Relaxed structures: SrLaPd2Sb2

In SrLaPd2Sb2, every Pd atom was replaced by Ni, Ag or Pt. Each began in the structure of SrLaPd2Sb2, and the atoms and the lattice relaxed within its symmetry.

SrLaPd2Sb2 (P-3m1), relaxed in r2SCAN (our DFT code):
{"group": "P-3m1", "cell": {"a": 4.574, "c": 8.779}, "sites": [["La", "1b", 0, 0, 0.5], ["Pd", "2d", "1/3", "2/3", 0.261], ["Sb", "2d", "1/3", "2/3", 0.7422], ["Sr", "1a", 0, 0, 0]]}

SrLaPd2Sb2 (P-3m1), relaxed in AM05 (VASP):
{"group": "P-3m1", "cell": {"a": 4.533, "c": 8.652}, "sites": [["La", "1b", 0, 0, 0.5], ["Pd", "2d", "1/3", "2/3", 0.2609], ["Sb", "2d", "1/3", "2/3", 0.7397], ["Sr", "1a", 0, 0, 0]]}

SrLaPd2Sb2 (P-3m1), relaxed in r2SCAN+rVV10 (our DFT code):
{"group": "P-3m1", "cell": {"a": 4.559, "c": 8.695}, "sites": [["La", "1b", 0, 0, 0.5], ["Pd", "2d", "1/3", "2/3", 0.2601], ["Sb", "2d", "1/3", "2/3", 0.7426], ["Sr", "1a", 0, 0, 0]]}

SrLaPd2Sb2 (P-3m1), relaxed in OFR2 (VASP):
{"group": "P-3m1", "cell": {"a": 4.538, "c": 8.671}, "sites": [["La", "1b", 0, 0, 0.5], ["Pd", "2d", "1/3", "2/3", 0.2614], ["Sb", "2d", "1/3", "2/3", 0.7415], ["Sr", "1a", 0, 0, 0]]}

SrLaPd2Sb2 (P-3m1), relaxed in HSE12s (our DFT code):
{"group": "P-3m1", "cell": {"a": 4.572, "c": 8.737}, "sites": [["La", "1b", 0, 0, 0.5], ["Pd", "2d", "1/3", "2/3", 0.2596], ["Sb", "2d", "1/3", "2/3", 0.7399], ["Sr", "1a", 0, 0, 0]]}

SrLaNi2Sb2 (P-3m1), relaxed in PBEsol (our DFT code):
{"group": "P-3m1", "cell": {"a": 4.323, "c": 8.813}, "sites": [["La", "1b", 0, 0, 0.5], ["Ni", "2d", "1/3", "2/3", 0.2724], ["Sb", "2d", "1/3", "2/3", 0.7457], ["Sr", "1a", 0, 0, 0]]}

SrLaNi2Sb2 (P-3m1), relaxed in r2SCAN+rVV10 (our DFT code):
{"group": "P-3m1", "cell": {"a": 4.344, "c": 8.909}, "sites": [["La", "1b", 0, 0, 0.5], ["Ni", "2d", "1/3", "2/3", 0.2717], ["Sb", "2d", "1/3", "2/3", 0.7469], ["Sr", "1a", 0, 0, 0]]}

SrLaNi2Sb2 (P-3m1), relaxed in HSE06 (our DFT code):
{"group": "P-3m1", "cell": {"a": 4.369, "c": 8.876}, "sites": [["La", "1b", 0, 0, 0.5], ["Ni", "2d", "1/3", "2/3", 0.2678], ["Sb", "2d", "1/3", "2/3", 0.7432], ["Sr", "1a", 0, 0, 0]]}

SrLaAg2Sb2 (P-3m1), relaxed in r2SCAN+rVV10 (our DFT code):
{"group": "P-3m1", "cell": {"a": 4.716, "c": 8.539}, "sites": [["Ag", "2d", "1/3", "2/3", 0.2772], ["La", "1b", 0, 0, 0.5], ["Sb", "2d", "1/3", "2/3", 0.7494], ["Sr", "1a", 0, 0, 0]]}

SrLaAg2Sb2 (P-3m1), relaxed in OFR2 (VASP):
{"group": "P-3m1", "cell": {"a": 4.685, "c": 8.528}, "sites": [["Ag", "2d", "1/3", "2/3", 0.2783], ["La", "1b", 0, 0, 0.5], ["Sb", "2d", "1/3", "2/3", 0.7483], ["Sr", "1a", 0, 0, 0]]}

SrLaAg2Sb2 (P-3m1), relaxed in HSE06 (our DFT code):
{"group": "P-3m1", "cell": {"a": 4.744, "c": 8.59}, "sites": [["Ag", "2d", "1/3", "2/3", 0.2758], ["La", "1b", 0, 0, 0.5], ["Sb", "2d", "1/3", "2/3", 0.7458], ["Sr", "1a", 0, 0, 0]]}

SrLaPt2Sb2 (P-3m1), relaxed in PBEsol (our DFT code):
{"group": "P-3m1", "cell": {"a": 4.51, "c": 8.722}, "sites": [["La", "1b", 0, 0, 0.5], ["Pt", "2d", "1/3", "2/3", 0.274], ["Sb", "2d", "1/3", "2/3", 0.7509], ["Sr", "1a", 0, 0, 0]]}

SrLaPt2Sb2 (P-3m1), relaxed in AM05 (VASP):
{"group": "P-3m1", "cell": {"a": 4.506, "c": 8.761}, "sites": [["La", "1b", 0, 0, 0.5], ["Pt", "2d", "1/3", "2/3", 0.2743], ["Sb", "2d", "1/3", "2/3", 0.7495], ["Sr", "1a", 0, 0, 0]]}

SrLaPt2Sb2 (P-3m1), relaxed in r2SCAN+rVV10 (our DFT code):
{"group": "P-3m1", "cell": {"a": 4.522, "c": 8.828}, "sites": [["La", "1b", 0, 0, 0.5], ["Pt", "2d", "1/3", "2/3", 0.2742], ["Sb", "2d", "1/3", "2/3", 0.7526], ["Sr", "1a", 0, 0, 0]]}

SrLaPt2Sb2 (P-3m1), relaxed in OFR2 (VASP):
{"group": "P-3m1", "cell": {"a": 4.508, "c": 8.795}, "sites": [["La", "1b", 0, 0, 0.5], ["Pt", "2d", "1/3", "2/3", 0.2766], ["Sb", "2d", "1/3", "2/3", 0.7523], ["Sr", "1a", 0, 0, 0]]}

SrLaPt2Sb2 (P-3m1), relaxed in HSE12s (our DFT code):
{"group": "P-3m1", "cell": {"a": 4.533, "c": 8.854}, "sites": [["La", "1b", 0, 0, 0.5], ["Pt", "2d", "1/3", "2/3", 0.2659], ["Sb", "2d", "1/3", "2/3", 0.7449], ["Sr", "1a", 0, 0, 0]]}

SrLaPt2Sb2 (P-3m1), relaxed in HSE06 (our DFT code):
{"group": "P-3m1", "cell": {"a": 4.536, "c": 8.859}, "sites": [["La", "1b", 0, 0, 0.5], ["Pt", "2d", "1/3", "2/3", 0.2685], ["Sb", "2d", "1/3", "2/3", 0.7462], ["Sr", "1a", 0, 0, 0]]}

SrLaAg2Sb2 (P-3m1), held on the lattice of SrLaPd2Sb2, relaxed in r2SCAN (our DFT code):
{"group": "P-3m1", "cell": {"a": 4.574, "c": 8.779}, "sites": [["Ag", "2d", "1/3", "2/3", 0.2777], ["La", "1b", 0, 0, 0.5], ["Sb", "2d", "1/3", "2/3", 0.7526], ["Sr", "1a", 0, 0, 0]]}

SrLaAg2Sb2 (P-3m1), held on the lattice of SrLaPd2Sb2, relaxed in PBEsol (our DFT code):
{"group": "P-3m1", "cell": {"a": 4.534, "c": 8.615}, "sites": [["Ag", "2d", "1/3", "2/3", 0.2768], ["La", "1b", 0, 0, 0.5], ["Sb", "2d", "1/3", "2/3", 0.7512], ["Sr", "1a", 0, 0, 0]]}

SrLaAg2Sb2 (P-3m1), held on the lattice of SrLaPd2Sb2, relaxed in r2SCAN+rVV10 (our DFT code):
{"group": "P-3m1", "cell": {"a": 4.559, "c": 8.696}, "sites": [["Ag", "2d", "1/3", "2/3", 0.2772], ["La", "1b", 0, 0, 0.5], ["Sb", "2d", "1/3", "2/3", 0.7531], ["Sr", "1a", 0, 0, 0]]}

SrLaAg2Sb2 (P-3m1), held on the lattice of SrLaPd2Sb2, relaxed in OFR2 (VASP):
{"group": "P-3m1", "cell": {"a": 4.538, "c": 8.671}, "sites": [["Ag", "2d", "1/3", "2/3", 0.2784], ["La", "1b", 0, 0, 0.5], ["Sb", "2d", "1/3", "2/3", 0.7521], ["Sr", "1a", 0, 0, 0]]}

SrLaAg2Sb2 (P-3m1), held on the lattice of SrLaPd2Sb2, relaxed in HSE06 (our DFT code):
{"group": "P-3m1", "cell": {"a": 4.573, "c": 8.735}, "sites": [["Ag", "2d", "1/3", "2/3", 0.2731], ["La", "1b", 0, 0, 0.5], ["Sb", "2d", "1/3", "2/3", 0.7486], ["Sr", "1a", 0, 0, 0]]}
